Magnetic moments of FeAsP (P41212)

The starting structure is that of ZnP2 (P41212), with Zn replaced by Fe, and the P on one of its sites replaced by As.

Method
VASP relaxed the atoms and the lattice in PBE, with PBE PAW potentials (P, Fe_pv, As), a 520 eV cutoff, Gaussian smearing of 0.1 eV and 5×5×2 k-points along the computed cell's own vectors. The spins are collinear and spin–orbit coupling is left out, so no moment has an orbital part. An atom's moment is the part within a sphere round it, so the atoms' moments needn't add up to the cell's. In a test, such moments on V to Ni lay typically 0.2 to 0.4 μB from measured ordered moments. In a test, a search of spin orders like the one below ended with antiparallel spins for three in four known antiferromagnets, and with parallel ones for seven in eight ferromagnets.

Computing times, on virtual CPUs of a shared Intel Xeon server
Method | k-points | Work | Runs | Total CPU time
PBE (VASP) | 5×5×2 | 1 cell of 24 atoms, relaxed | 8 | 3.4 h
A total includes any relaxation, mostly from another method's geometry, and further runs for band edges, spin states, other properties or references, whose cells and meshes can differ.

The atoms moved far, or the cell changed much in shape, as it relaxed. So its bonds may not be those of the starting structure. The PBE formation energy is against the pure elements, each relaxed by the same method, and has no fitted corrections. In a test on known compounds, such values lay typically 0.05 eV per atom from measured enthalpies, and over 0.18 in one case of ten. It doesn't show whether the crystal is stable against other compounds.

Results
Property | Method and value
Net spin moment of the 24-atom cell | PBE gives 10.97 μB
Formation energy | PBE gives −0.014 eV/atom
Volume | PBE gives 16.15 Å³ per atom

In PBE the state given has parallel spins, and no gap or one of under 0.1 eV. Its spins started with sizes of 3 μB on Fe. The crystal was first relaxed from a start with parallel spins, and two other patterns of signs were then tried at that geometry. The first state is the one given. The nearest other had antiparallel spins that don't cancel, with a net moment of 5.21 μB for this cell, and lay 4 meV per atom of Fe above it. So small a difference leaves the true order open. The relaxation kept the symmetry of the atoms and their starting spins. Any distortions of under 0.02 Å were then averaged out.

Structure
The crystal is tetragonal (P41212). Its 24-atom cell in JSON:
{"lattice_angstrom": [[5.4243, 0.0, 0.0], [0.0, 5.4243, 0.0], [0.0, 0.0, 13.1724]], "species": ["P", "P", "P", "P", "P", "P", "P", "P", "Fe", "Fe", "Fe", "Fe", "Fe", "Fe", "Fe", "Fe", "As", "As", "As", "As", "As", "As", "As", "As"], "fractional": [[0.4526, 0.6352, 0.0905], [0.8648, 0.9526, 0.3405], [0.1352, 0.0474, 0.8405], [0.9526, 0.8648, 0.6595], [0.0474, 0.1352, 0.1595], [0.5474, 0.3648, 0.5905], [0.6352, 0.4526, 0.9095], [0.3648, 0.5474, 0.4095], [0.7662, 0.3735, 0.0745], [0.1265, 0.2662, 0.3245], [0.8735, 0.7338, 0.8245], [0.2662, 0.1265, 0.6755], [0.7338, 0.8735, 0.1755], [0.2338, 0.6265, 0.5745], [0.3735, 0.7662, 0.9255], [0.6265, 0.2338, 0.4255], [0.4353, 0.074, 0.0597], [0.426, 0.9353, 0.3097], [0.574, 0.0647, 0.8097], [0.9353, 0.426, 0.6903], [0.0647, 0.574, 0.1903], [0.5647, 0.926, 0.5597], [0.074, 0.4353, 0.9403], [0.926, 0.5647, 0.4403]]}

Spin moments in μB, in the same order of atoms:
PBE: −0.02 −0.02 −0.02 −0.02 −0.02 −0.02 −0.02 −0.02 1.44 1.44 1.44 1.44 1.44 1.44 1.44 1.44 −0.04 −0.04 −0.04 −0.04 −0.04 −0.04 −0.04 −0.04